Relaxed structures: Hf3TiN2

Films of Hf3TiN2 with (010) faces were cut to different thicknesses. Each has the bulk's composition, and bare surfaces. Indices refer to the conventional cell of the ordered crystal (Amm2). On the tetragonal axes of the simpler crystal in which Ti and Hf aren't told apart, (010) is of the type {110}. The in-plane lattice was held at the bulk's, and all atoms relaxed.

Hf3TiN2 (Amm2), relaxed in PBEsol (GPAW):
{"group": "Amm2", "cell": {"a": 3.18, "b": 7.514, "c": 7.231}, "sites": [["Hf", "2b", 0.5, 0, 0.2027], ["Hf", "4d", 0, 0.2067, 0.5011], ["N", "2a", 0, 0, 0.9874], ["N", "2b", 0.5, 0, 0.5087], ["Ti", "2b", 0.5, 0, 0.799]]}

The (010) surface of Hf3TiN2 (Amm2), 3.7 Å film, relaxed in PBEsol (GPAW):
6
Lattice="7.2305 0 0 0 3.1806 0 0 0 16.0904" pbc="T T F"
Hf 7.184 0 6.623
N 3.714 0 8.045
Hf 2.218 1.59 8.045
Ti 5.055 1.59 8.045
N 7.184 1.59 8.045
Hf 7.184 0 9.467

The (010) surface of Hf3TiN2 (Amm2), 7.5 Å film, relaxed in PBEsol (GPAW):
12
Lattice="7.2305 0 0 0 3.1806 0 0 0 19.8331" pbc="T T F"
Hf 7.139 0 6.662
N 3.714 0 7.941
Hf 2.191 1.59 7.936
Ti 5.065 1.59 8.072
N 7.185 1.59 8.116
Hf 0.013 0 9.616
Hf 3.628 0 10.217
N 3.57 1.59 11.717
Ti 1.45 1.59 11.762
N 0.099 0 11.892
Hf 5.807 1.59 11.897
Hf 3.523 0 13.171

The (010) surface of Hf3TiN2 (Amm2), 11.2 Å film, relaxed in PBEsol (GPAW):
18
Lattice="7.2305 0 0 0 3.1806 0 0 0 23.5759" pbc="T T F"
Hf 7.123 0 6.63
Hf 2.217 1.59 7.893
N 3.744 0 7.954
N 7.208 1.59 8.078
Ti 5.071 1.59 8.165
Hf 0.07 0 9.584
Hf 3.539 0 10.235
N 0.055 0 11.788
Ti 1.436 1.59 11.788
N 3.513 1.59 11.788
Hf 5.741 1.59 11.788
Hf 3.539 0 13.341
Hf 0.07 0 13.992
Ti 5.071 1.59 15.411
N 7.208 1.59 15.498
N 3.744 0 15.622
Hf 2.217 1.59 15.683
Hf 7.123 0 16.946

The (010) surface of Hf3TiN2 (Amm2), 15.0 Å film, relaxed in PBEsol (GPAW):
24
Lattice="7.2305 0 0 0 3.1806 0 0 0 27.3186" pbc="T T F"
Hf 7.129 0 6.631
Hf 2.251 1.59 7.847
N 3.783 0 7.946
N 0.015 1.59 8.077
Ti 5.102 1.59 8.2
Hf 0.126 0 9.585
Hf 3.493 0 10.224
Hf 5.728 1.59 11.736
N 0.042 0 11.787
N 3.5 1.59 11.774
Ti 1.414 1.59 11.86
Hf 3.57 0 13.323
Hf 7.185 0 13.995
N 3.657 0 15.531
Ti 5.03 1.59 15.459
N 7.115 1.59 15.544
Hf 2.113 1.59 15.583
Hf 7.108 0 17.095
Hf 3.741 0 17.734
Ti 1.486 1.59 19.119
N 3.631 1.59 19.242
N 0.168 0 19.372
Hf 5.867 1.59 19.471
Hf 3.514 0 20.687
